Relaxed structures: Cr2O3

One point defect at a time was put into Cr2O3: Cr vacancy; Cu interstitial; H interstitial. The perfect cell has 40 atoms. Its lattice was held, and the atoms relaxed.

A neutral Cr vacancy in Cr2O3 (R-3c), 40-atom cell, spin-polarized, relaxed in PBEsol (Quantum ESPRESSO):
{"group": "R3", "cell": {"a": 9.693, "c": 13.743}, "sites": [["Cr", "3a", 0, 0, 0.1566], ["Cr", "3a", 0, 0, 0.3475], ["Cr", "3a", 0, 0, 0.6641], ["Cr", "9b", 0.0017, 0.5001, 0.3433], ["Cr", "9b", 0.0043, 0.5062, 0.6539], ["Cr", "9b", 0.1666, 0.3347, 0.1783], ["Cr", "9b", 0.1737, 0.8257, 0.4886], ["O", "9b", 0.0006, 0.8435, 0.2518], ["O", "9b", 0.0008, 0.6589, 0.7518], ["O", "9b", 0.0106, 0.176, 0.0832], ["O", "9b", 0.0116, 0.3392, 0.582], ["O", "9b", 0.0121, 0.8379, 0.5832], ["O", "9b", 0.1572, 0.6791, 0.5847], ["O", "9b", 0.1628, 0.4885, 0.0847], ["O", "9b", 0.1675, 0.0096, 0.7438]]}

A neutral Cu interstitial in Cr2O3 (R-3c), 40-atom cell, spin-polarized, relaxed in PBEsol (Quantum ESPRESSO):
{"group": "R-3", "cell": {"a": 9.693, "c": 13.743}, "sites": [["Cr", "6c", 0, 0, 0.1519], ["Cr", "6c", 0, 0, 0.3294], ["Cr", "18f", 0.0001, 0.5005, 0.3452], ["Cr", "18f", 0.0025, 0.4998, 0.8422], ["Cu", "3b", 0, 0, 0.5], ["O", "18f", 0.0007, 0.3437, 0.25], ["O", "18f", 0.0031, 0.1612, 0.7553], ["O", "18f", 0.004, 0.8281, 0.5888], ["O", "18f", 0.0101, 0.1764, 0.0816]]}

A neutral H interstitial in Cr2O3 (R-3c), 40-atom cell, spin-polarized, relaxed in PBEsol (Quantum ESPRESSO):
41
Lattice="-4.8466 -2.7982 4.5808 4.8466 -2.7982 4.5808 0 5.5964 4.5808" pbc="T T T"
Cr 0.048 0.02 2.143
O -0.733 -1.309 3.41
O 1.583 0.021 3.423
O -0.707 1.356 3.415
Cr -2.365 -1.37 4.444
Cr 2.499 -1.361 4.427
Cr 0.085 2.822 4.443
Cr 0.055 0.014 4.703
H -2.098 2.053 4.706
O -1.681 2.618 5.433
O -1.603 -2.696 5.732
O 3.248 -2.703 5.716
O -3.891 -1.375 5.732
O 0.95 -1.381 5.699
O -1.598 -0.052 5.735
O 3.247 -0.038 5.716
O 0.813 1.49 5.715
O 0.792 4.134 5.737
Cr 0.063 -2.768 6.729
Cr 2.479 1.435 6.712
Cr -2.373 1.371 6.821
Cr -2.359 -1.379 7.014
Cr 2.474 -1.373 6.965
Cr 0.08 2.781 7.064
O -0.689 -4.092 8.014
O 1.598 -2.761 8.016
O -0.704 -1.453 8.021
O 1.683 0.107 7.976
O 4.006 1.424 8.018
O -3.13 2.746 8.023
O 1.786 2.795 7.999
O -3.115 0.07 8.066
O -0.846 1.405 8.053
Cr 0.049 0.014 9.035
Cr 2.438 1.494 9.245
Cr 0.064 -2.774 9.306
Cr -2.385 1.423 9.335
O 0.824 -1.319 10.332
O -1.465 0.028 10.315
O 0.814 1.359 10.299
Cr 0.063 0.021 11.599
